Relaxed structures: TiPtS2Se2

In TiPtS2Se2, one S atom in 8 was replaced by P or Bi. All runs used one cell of 24 atoms, in which the atoms and the lattice relaxed.

P substituting for S in TiPtS2Se2 (P-3m1), 1 in 8, relaxed in rev-vdW-DF2 (VASP):
{"group": "P3m1", "cell": {"a": 7.188, "c": 10.726}, "sites": [["P", "1a", 0, 0, 0.367], ["Pt", "1c", "2/3", "1/3", 0.0034], ["Pt", "3d", 0.1666, 0.3332, 0.0025], ["S", "1b", "1/3", "2/3", 0.6223], ["S", "3d", 0.3337, 0.1668, 0.6231], ["S", "3d", 0.5009, 0.0018, 0.3731], ["Se", "1a", 0, 0, 0.8721], ["Se", "1b", "1/3", "2/3", 0.1321], ["Se", "3d", 0.3311, 0.1656, 0.1333], ["Se", "3d", 0.5001, 0.0003, 0.8722], ["Ti", "1c", "2/3", "1/3", 0.4953], ["Ti", "3d", 0.164, 0.328, 0.4983]]}

Bi substituting for S in TiPtS2Se2 (P-3m1), 1 in 8, relaxed in rev-vdW-DF2 (VASP):
{"group": "P3m1", "cell": {"a": 7.228, "c": 11.062}, "sites": [["Bi", "1a", 0, 0, 0.3361], ["Pt", "1c", "2/3", "1/3", 0.9977], ["Pt", "3d", 0.1668, 0.3336, 0.0003], ["S", "1b", "1/3", "2/3", 0.6333], ["S", "3d", 0.3271, 0.1635, 0.6194], ["S", "3d", 0.5007, 0.0014, 0.3816], ["Se", "1a", 0, 0, 0.8741], ["Se", "1b", "1/3", "2/3", 0.1267], ["Se", "3d", 0.0025, 0.5012, 0.874], ["Se", "3d", 0.3327, 0.1664, 0.125], ["Ti", "1c", "2/3", "1/3", 0.5049], ["Ti", "3d", 0.1779, 0.3558, 0.5088]]}
